Crystal record: BaCaNH (P63mc)

This crystal was built from BaCaPH (P63mc) by replacing P by N.

VASP relaxed the cell in r2SCAN, with PBE PAW potentials (H, N, Ca_sv, Ba_sv_GW), a 520 eV cutoff, Gaussian smearing of 0.02 eV. That geometry also served for G0W0@HSE06 (VASP) and HLE17 (VASP). A copy was also relaxed with PBEsol (VASP).

Computing times, on virtual CPUs of a shared Intel Xeon server
Method | k-points | One run
r2SCAN (VASP) | 6×6×3 | 2.7 min on 1 CPU
PBEsol (VASP) | 6×6×3 | 60 s on 1 CPU
HLE17 (VASP) | 6×6×3 | 17 min on 1 CPU
LAK (VASP) | 6×6×3 | 4.9 min on 1 CPU
DD-RSH-CAM (VASP) | 4×4×2 | 4.3 min on 4 CPUs
HSE06 (VASP) | 4×4×2 | 3.2 min on 12 CPUs
G0W0@HSE06 (VASP) | 4×4×2 | 18 min on 16 CPUs
G0W0+BSE (VASP) | 7×7×3 | 15 min on 16 CPUs
One run is the wall time to compute the 8-atom cell from scratch, at fixed geometry with those k-points, plus any analysis of its bands, orbitals and charges, which differs between methods. One run of DD-RSH-CAM (VASP) leaves out the run for its permittivity. Semilocal runs correct the energies, forces and stresses of HSE06 (VASP) for a coarse k-mesh, and a single run's time leaves them out. The time of a method with +BSE in its name includes its semilocal bands and screening, but not the run whose gap it borrows.

The G0W0@HSE06 gap is rough, as its basis and k-mesh aren't fully converged. HLE17 is the meta-GGA TPSS with its exchange raised by a quarter and its correlation halved, for band gaps.

Property | Method and value
Band gap (eV) | r2SCAN gives 2.08, G0W0@HSE06 gives 2.78, PBEsol gives 1.80, HLE17 gives 2.37
Formation energy (eV/atom) | r2SCAN gives −0.645, PBEsol gives −0.579
Volume per atom (Å³) | r2SCAN gives 19.35, PBEsol gives 18.73
Harmonic-mean electron mass (m_e) | r2SCAN gives 2.893, PBEsol gives 2.734
Harmonic-mean hole mass (m_e) | r2SCAN gives 1.94, PBEsol gives 1.79, HLE17 gives 2.55
Highest TO phonon at Γ (cm⁻¹) | PBEsol gives 1031

In r2SCAN the gap is indirect; the valence edge is mainly N p; the conduction edge is mainly Ba d, N p and Ca d. evGW0@PBEsol in the program VASP has no result, as its cycles of GW didn't settle. The machine-learned potential MACE-MPA-0 has no result, as it relaxes the crystal to another structure. Excitons were added by the Bethe-Salpeter equation (G0W0+BSE, in VASP), on r2SCAN bands moved rigidly to the gap of G0W0@HSE06. In tests, such excitons' binding energies lay 10 to 90% above those of published calculations. The ions are held still. In a polar crystal their screening weakens the real binding, at times severalfold if it is well under 1 eV. Too narrow a borrowed gap puts the excitons too low by as much, and an index too high. In G0W0+BSE, the lowest direct exciton's binding energy is 0.45 eV and the lowest bright exciton's energy is 2.45 eV. The binding energy counts from the smallest direct gap, and that exciton is dark or weak.

At 0 K, r2SCAN finds almost no stiffness against one strain.

The crystal is hexagonal, P63mc (No. 186), with a = 4.302 Å, c = 9.657 Å. Its sites are H 2a (0, 0, 0.466); N 2b (2/3, 1/3, 0.207); Ca 2a (0, 0, 0.222); Ba 2b (2/3, 1/3, 0.489). Ba has 3 H at 2.49 and 1 N at 2.73 Å; Ca has 2 H at 2.35 to 2.48 and 3 N at 2.49 Å.